Crystal record: NaLa2TlSe3S (P1)

NaLa2TlSe3S was derived from NaLa2TlTe4 (P2/m) by replacing Te by Se, then replacing 25% of the Se by S in an ordered pattern, then rearranging the S and Se atoms into a pattern of space group P1.

The geometry is from HSE06 (VASP, 450 eV cutoff). Values from r2SCAN (VASP) follow a separate relaxation.

Computing times, on virtual CPUs of a shared Intel Xeon server
Method | k-points | One run
HSE06 (VASP) | 2×2×2 | 8.8 min on 16 CPUs
r2SCAN (VASP) | 4×4×4 | 8.6 min on 16 CPUs
TPSSh (VASP) | 2×2×2 | 32 min on 16 CPUs
One run is the wall time to compute the 16-atom cell from scratch, at fixed geometry with those k-points, plus any analysis of its bands, orbitals and charges, which differs between methods. Semilocal runs correct the energies, forces and stresses of HSE06 (VASP) for a coarse k-mesh, and a single run's time leaves them out.

Spin-orbit coupling is left out of the properties listed below, though the crystal holds Tl. The formation energy's elemental references include the S8 molecule. The HSE06 k-mesh is coarse, which can put its gap about 0.05 eV off.

The crystal is triclinic (P1). Its primitive cell in fractional coordinates:
a, b, c = 8.718, 8.727, 8.889 Å; α, β, γ = 119.34°, 89.98°, 119.98°
Na 0.9927 0.9926 0.9902
Na 0.495 0.9839 0.9879
S 0.7628 0.5252 0.2949
S 0.2631 0.025 0.2902
Se 0.2529 0.506 0.2694
Se 0.2374 0.4757 0.7158
Se 0.7382 0.4757 0.7149
Se 0.2375 0.9726 0.7221
Se 0.7354 0.9734 0.7188
Se 0.7549 0.0106 0.2643
La 0.993 0.4919 0.4903
La 0.4957 0.4857 0.4872
La 0.9966 0.9877 0.4897
La 0.4931 0.9917 0.4902
Tl 0.4989 0.4899 0.9939
Tl 0.9938 0.4943 0.9944

Property | Method and value
Band gap (eV) | HSE06 gives 2.16, r2SCAN gives 1.84
Formation energy (eV/atom) | HSE06 gives −1.793, r2SCAN gives −1.859
Volume per atom (Å³) | HSE06 gives 30.19, r2SCAN gives 30.12

In HSE06 the gap is indirect; the valence edge is mainly Se p and Tl s; the conduction edge is mainly La d.

At 0 K, the machine-learned potential PET-MAD-S 1.6 finds no imaginary vibration at the zone centre. In HSE06 another ordering, of space group Pm, lies 4 meV/atom lower.